Monoclinic Au4Ni2Li3 from first principles

This crystal was built from Au4Cu2Zn3 (C2/m) by replacing Zn by Li, then replacing Cu by Ni.

How was it computed?
Structure relaxed by PBEsol in our DFT code. Relaxed separately: the hybrid HSE06 (our DFT code) and the machine-learned potential PET-OMat-S.

Computing times, on virtual CPUs of a shared AMD EPYC server
Method | k-points | One run
PBEsol (our DFT code) | 9×9×6 | 79 s on 1 CPU
r2SCAN (GPAW) | 9×9×6 | not given
HSE06 (our DFT code) | 9×9×6 | 53 s on 12 CPUs
PET-OMat-S | n/a | under 1 s on 1 CPU
PBEsol+DMFT (w2dynamics) | 10×6×10 | not given
One run is the wall time to compute the 9-atom cell from scratch, at fixed geometry with those k-points, plus any analysis of its bands, orbitals and charges, which differs between methods. DMFT's k-points and times are for primitive cells, which can have fewer atoms, and one run covers its bands and all the iterations of its loop.

The properties listed below are for a state with no moment on Ni. HSE06 tends to make a metal's bands too wide and its moments too large, so a GGA is often nearer to measurement. The density of states is a broadened average over interpolated bands, and can be 20% or more from the value at the Fermi level itself.

Where are the atoms?
data_Au4Ni2Li3
_symmetry_space_group_name_H-M 'C2/m'
_symmetry_Int_Tables_number 12
_cell_length_a 11.38
_cell_length_b 3.913
_cell_length_c 5.949
_cell_angle_alpha 90
_cell_angle_beta 108.09
_cell_angle_gamma 90
loop_
_atom_site_label
_atom_site_fract_x
_atom_site_fract_y
_atom_site_fract_z
Ni1 0.6763 0 0.0124
Li1 0 0 0
Li2 0.114 0 0.6661
Au1 0.2273 0 0.3166
Au2 0.5436 0 0.3051

What does the calculation predict?
Property | PBEsol | HSE06 | PET-OMat-S
Formation energy (eV/atom) | −0.242 | −0.203 | −0.286
Volume per atom (Å³) | 13.99 | 14.44 | 14.66
Bulk modulus (GPa) | n/a | n/a | 92
Density of states at E_F (states/eV per atom) | 0.48 | 0.28 | n/a

It has no band gap in PBEsol. It has none in HSE06 either. Dynamical mean-field theory (PBEsol+DMFT in w2dynamics; U = 8.5 eV and J = 0.93 eV on Ni d) describes the paramagnet at 600 K. Such results depend on U and J. The paramagnet is a Fermi liquid. It has a mass enhancement of 1.9 and no large unscreened d moment.

What is known of its stability?
At 0 K, PET-OMat-S finds no imaginary vibration in a supercell of 72 atoms.